Relaxed structures: Zr3Ta3Ir2

Superlattices of Zr3Ta3Ir2 and Zr3Ta3Al2 were built with (0001) interfaces. Each has n planes of Ir and then n of Al, and n was varied. Indices refer to the conventional cell of the ordered crystal (R32). On the cubic axes of the simpler crystal in which Ta and Zr aren't told apart, (0001) is of the type {111}. Each stands free: its atoms and lattice relaxed, so the two kinds of layer share one in-plane lattice. The two pure crystals are given unstrained, in the same structure.

Zr3Ta3AlIr (R3), 1 + 1 superlattice, relaxed in PBEsol (VASP):
{"group": "R3", "cell": {"a": 7.43, "c": 9.09}, "sites": [["Al", "3a", 0, 0, 0.9952], ["Ir", "3a", 0, 0, 0.5002], ["Ta", "9b", 0.0892, 0.6689, 0.4159], ["Zr", "9b", 0.0036, 0.2541, 0.2523]]}

Zr3Ta3AlIr (R3), 1 + 1 superlattice, relaxed in BEEF-vdW (VASP):
{"group": "R3", "cell": {"a": 7.523, "c": 9.206}, "sites": [["Al", "3a", 0, 0, 0.9954], ["Ir", "3a", 0, 0, 0.4998], ["Ta", "9b", 0.0896, 0.6686, 0.4162], ["Zr", "9b", 0.0034, 0.254, 0.2521]]}

Zr3Ta3AlIr (R32), 2 + 2 superlattice, relaxed in PBEsol (VASP):
{"group": "R32", "cell": {"a": 7.447, "c": 18.268}, "sites": [["Al", "6c", 0, 0, 0.3775], ["Ir", "6c", 0, 0, 0.1257], ["Ta", "9d", 0, 0.2381, 0], ["Ta", "9e", 0, 0.2475, 0.5], ["Zr", "18f", 0.006, 0.7508, 0.7521]]}

Zr3Ta3AlIr (R32), 2 + 2 superlattice, relaxed in BEEF-vdW (VASP):
{"group": "R32", "cell": {"a": 7.535, "c": 18.491}, "sites": [["Al", "6c", 0, 0, 0.3772], ["Ir", "6c", 0, 0, 0.1259], ["Ta", "9d", 0, 0.2391, 0], ["Ta", "9e", 0, 0.2454, 0.5], ["Zr", "18f", 0.0057, 0.7506, 0.7519]]}

Zr3Ta3Al2 (R32), relaxed in PBEsol (VASP):
{"group": "R32", "cell": {"a": 7.49, "c": 9.231}, "sites": [["Al", "6c", 0, 0, 0.2475], ["Ta", "9d", 0, 0.7597, 0], ["Zr", "9e", 0, 0.2562, 0.5]]}

Zr3Ta3Al2 (R32), relaxed in BEEF-vdW (VASP):
{"group": "R32", "cell": {"a": 7.577, "c": 9.336}, "sites": [["Al", "6c", 0, 0, 0.2473], ["Ta", "9d", 0, 0.7594, 0], ["Zr", "9e", 0, 0.256, 0.5]]}
